Relaxed structures: LiSn2BiSe4

One point defect at a time was put into LiSn2BiSe4: Bi-on-Li antisite; Bi-on-Sn antisite (site 1 of 2); Li-on-Bi antisite. The perfect cell has 32 atoms. Its lattice was held, and the atoms relaxed.

A neutral Bi-on-Li antisite in LiSn2BiSe4 (P2/m), 32-atom cell, relaxed in r2SCAN:
{"group": "C2/m", "cell": {"a": 16.786, "b": 8.413, "c": 11.692, "beta": 90.1}, "sites": [["Bi", "2a", 0, 0, 0], ["Bi", "8j", 0.1267, 0.2545, 0.2569], ["Li", "2b", 0, 0.5, 0], ["Li", "4i", 0.2483, 0, 0.4996], ["Se", "4i", 0.0003, 0.5, 0.7586], ["Se", "4i", 0.0004, 0, 0.2508], ["Se", "4i", 0.2481, 0, 0.7414], ["Se", "4i", 0.2498, 0, 0.257], ["Se", "8j", 0.1225, 0.2509, 0.0009], ["Se", "8j", 0.1292, 0.2502, 0.5019], ["Sn", "2c", 0, 0, 0.5], ["Sn", "2d", 0, 0.5, 0.5], ["Sn", "4i", 0.2452, 0, 0.9997], ["Sn", "8j", 0.1259, 0.2547, 0.7443]]}

A neutral Bi-on-Li antisite in LiSn2BiSe4 (P2/m), 32-atom cell, relaxed in PBEsol:
{"group": "C2/m", "cell": {"a": 16.577, "b": 8.33, "c": 11.588, "beta": 90.07}, "sites": [["Bi", "2a", 0, 0, 0], ["Bi", "8j", 0.1266, 0.2543, 0.2564], ["Li", "2b", 0, 0.5, 0], ["Li", "4i", 0.2489, 0, 0.4994], ["Se", "4i", 0.0001, 0, 0.7489], ["Se", "4i", 0.0008, 0.5, 0.7589], ["Se", "4i", 0.2472, 0, 0.7416], ["Se", "4i", 0.2499, 0, 0.2566], ["Se", "8j", 0.1222, 0.2546, 0.0001], ["Se", "8j", 0.1301, 0.2501, 0.502], ["Sn", "2c", 0, 0, 0.5], ["Sn", "2d", 0, 0.5, 0.5], ["Sn", "4i", 0.246, 0, 0.9995], ["Sn", "8j", 0.1256, 0.2543, 0.7454]]}

A neutral Bi-on-Sn antisite (site 1 of 2) in LiSn2BiSe4 (P2/m), 32-atom cell, relaxed in r2SCAN:
{"group": "C2/m", "cell": {"a": 16.786, "b": 8.413, "c": 11.692, "beta": 90.1}, "sites": [["Bi", "2a", 0, 0, 0], ["Bi", "2b", 0, 0.5, 0], ["Bi", "2c", 0, 0, 0.5], ["Bi", "4i", 0.2486, 0, 0.4877], ["Li", "8j", 0.1246, 0.2547, 0.2488], ["Se", "4i", 0.0033, 0.5, 0.2493], ["Se", "4i", 0.0054, 0, 0.251], ["Se", "4i", 0.2448, 0.5, 0.2452], ["Se", "4i", 0.2466, 0, 0.255], ["Se", "8j", 0.1244, 0.2492, 0.0077], ["Se", "8j", 0.1246, 0.2517, 0.49], ["Sn", "2d", 0, 0.5, 0.5], ["Sn", "4i", 0.2493, 0.5, 0.0148], ["Sn", "8j", 0.1242, 0.2503, 0.7516]]}

A neutral Bi-on-Sn antisite (site 1 of 2) in LiSn2BiSe4 (P2/m), 32-atom cell, relaxed in PBEsol:
{"group": "C2/m", "cell": {"a": 16.577, "b": 8.33, "c": 11.588, "beta": 90.07}, "sites": [["Bi", "2a", 0, 0, 0], ["Bi", "2b", 0, 0.5, 0], ["Bi", "2c", 0, 0, 0.5], ["Bi", "4i", 0.2485, 0, 0.4921], ["Li", "8j", 0.1247, 0.2532, 0.2488], ["Se", "4i", 0.0045, 0.5, 0.2501], ["Se", "4i", 0.0069, 0, 0.2508], ["Se", "4i", 0.2443, 0.5, 0.249], ["Se", "4i", 0.2461, 0, 0.2511], ["Se", "8j", 0.1245, 0.2522, 0.4903], ["Se", "8j", 0.1255, 0.2495, 0.0081], ["Sn", "2d", 0, 0.5, 0.5], ["Sn", "4i", 0.2498, 0.5, 0.0099], ["Sn", "8j", 0.1251, 0.2508, 0.7512]]}

A neutral Li-on-Bi antisite in LiSn2BiSe4 (P2/m), 32-atom cell, relaxed in r2SCAN:
{"group": "C2/m", "cell": {"a": 16.786, "b": 8.413, "c": 11.692, "beta": 90.1}, "sites": [["Bi", "2b", 0, 0.5, 0], ["Bi", "4i", 0.2499, 0.5, 0.5149], ["Li", "2a", 0, 0, 0], ["Li", "8j", 0.1294, 0.2538, 0.2481], ["Se", "4i", 0.0046, 0, 0.7578], ["Se", "4i", 0.0063, 0.5, 0.2503], ["Se", "4i", 0.237, 0, 0.2538], ["Se", "4i", 0.2483, 0.5, 0.2413], ["Se", "8j", 0.1238, 0.2508, 0.0075], ["Se", "8j", 0.1249, 0.2523, 0.4925], ["Sn", "2c", 0, 0, 0.5], ["Sn", "2d", 0, 0.5, 0.5], ["Sn", "4i", 0.242, 0.5, 0.008], ["Sn", "8j", 0.1208, 0.2424, 0.7595]]}

A neutral Li-on-Bi antisite in LiSn2BiSe4 (P2/m), 32-atom cell, relaxed in PBEsol:
{"group": "C2/m", "cell": {"a": 16.577, "b": 8.33, "c": 11.588, "beta": 90.07}, "sites": [["Bi", "2b", 0, 0.5, 0], ["Bi", "4i", 0.2498, 0.5, 0.5088], ["Li", "2a", 0, 0, 0], ["Li", "8j", 0.1255, 0.2463, 0.2477], ["Se", "4i", 0.0012, 0, 0.2449], ["Se", "4i", 0.0062, 0.5, 0.2512], ["Se", "4i", 0.2429, 0, 0.2517], ["Se", "4i", 0.2463, 0.5, 0.2458], ["Se", "8j", 0.1236, 0.2482, 0.0057], ["Se", "8j", 0.1243, 0.2512, 0.4904], ["Sn", "2c", 0, 0, 0.5], ["Sn", "2d", 0, 0.5, 0.5], ["Sn", "4i", 0.2448, 0.5, 0.0053], ["Sn", "8j", 0.1215, 0.2432, 0.7565]]}
